Crystal record: TaW3Mo3 (R3m)

This crystal was built from NbW3Mo3 (R3m; itself made from W by substitution) by replacing Nb by Ta.

PBEsol: plane-wave DFT (Quantum ESPRESSO), gave the structure
PET-MAD-S 1.6: machine-learned potential, relaxed for itself

Computing times, on virtual CPUs of a shared server
Method | k-points | One run
PBEsol (Quantum ESPRESSO) | 9×9×9 | 4.4 min on 8 CPUs
r2SCAN (VASP) | 9×9×9 | not given
PET-MAD-S 1.6 | n/a | under 1 s on 1 CPU
One run is the wall time to compute the 7-atom cell from scratch, at fixed geometry with those k-points, plus any analysis of its bands, orbitals and charges, which differs between methods.

The density of states is a broadened average over interpolated bands, and can be 20% or more from the value at the Fermi level itself.

Method | Formation energy (eV/atom) | Volume per atom (Å³) | Bulk modulus (GPa) | Density of states at E_F (states/eV per atom)
PBEsol | −0.076 | 15.77 | n/a | 0.43
PET-MAD-S 1.6 | −0.063 | 16.11 | 208 | n/a

It has no band gap in PBEsol, and the states at the Fermi level are mainly Mo d and W d.

At 0 K, PET-MAD-S 1.6 finds no imaginary vibration in a supercell of 56 atoms.

Trigonal, R3m (No. 160, hexagonal axes), with a = 4.466 Å, c = 19.175 Å
Ta 3a (0, 0, 0.7144)
Mo 3a (0, 0, 0.9989), 3a (0, 0, 0.4295), 3a (0, 0, 0.2858)
W 3a (0, 0, 0.8583), 3a (0, 0, 0.5704), 3a (0, 0, 0.1426)